Computed properties of Sc3N2 (R-3m)

The starting structure is a calculated one, made by putting other elements into a structure from the Materials Project or the Crystallography Open Database and relaxing it with the learned potential PET-OMat.

r2SCAN: meta-GGA DFT, gave the structure
HSE06: hybrid DFT, relaxed for itself

Computing times, on virtual CPUs of a shared AMD EPYC server
Method | k-points | One run
r2SCAN | 13×13×13 | 47 s on 1 CPU
r2SCAN+SOC | 13×13×13 | 2.1 min on 1 CPU
HISS | 11×11×11 | 1.7 min on 8 CPUs
HSE06 | 11×11×11 | 86 s on 8 CPUs
One run is the wall time to compute the 5-atom cell from scratch, at fixed geometry with those k-points, plus any analysis of its bands, orbitals and charges, which differs between methods.

The plasma energy is the unscreened one, from the bands' slopes on the Fermi surface, which was sampled on a fine grid of its own, and not on the k-mesh. It is not the plasmon's energy, which is shifted by transitions between bands. Among metals that have been measured, Drude fits to optical data mostly come within 10% of such values for simple and noble metals. They are up to about 40% lower for transition metals and their compounds, and lower still for strongly correlated ones. The mean over directions is a root mean square, and can be far from the value in any one direction: here the values in the basal plane and along c differ by a factor of up to 2.1. The product ρλ of resistivity and mean free path follows from the Fermi surface alone, which was sampled on a fine grid of its own, and not on the k-mesh. It assumes one mean free path λ for all electrons, and gives neither ρ nor λ by itself. The smaller it is, the less resistivity a thin film's or wire's surfaces add. As a guide to real films it is rough: among metals that have been measured, fits to resistivity against thickness match it for some, and are larger for most, at times tenfold. The mean over directions is a harmonic one, and can be far from the value in any one direction: here the values in the basal plane and along c differ by a factor of up to 5.2. HSE06 tends to make a metal's bands too wide and its moments too large, so a GGA is often nearer to measurement.

The crystal is trigonal (R-3m). Its primitive cell in extended XYZ format, in Å:
5
Lattice="-1.604 2.7782 0 1.604 2.7782 0 1.604 -0.9261 -7.9948" pbc="T T T"
N 1.604 0.926 -6.656
N 0 3.704 -1.339
Sc 0 0 0
Sc 0 1.852 -2.495
Sc 1.604 2.778 -5.499

Property | Method and value
Formation energy (eV/atom) | r2SCAN gives −1.739, HSE06 gives −1.650
Volume per atom (Å³) | r2SCAN gives 14.25, HSE06 gives 14.16
Drude plasma energy (mean over directions), in eV | r2SCAN gives 2.90
Resistivity times mean free path, ρλ (mean over directions), in 10⁻¹⁶ Ω m² | r2SCAN gives 17.6

It has no band gap in r2SCAN, and the states at the Fermi level are mainly Sc d. It has none in HISS or HSE06 either.

At 0 K, PBEsol in a DFT program finds an imaginary vibration in a supercell of 625 atoms, which may only come from too few k-points, though HSE06 finds no imaginary vibration at the zone centre.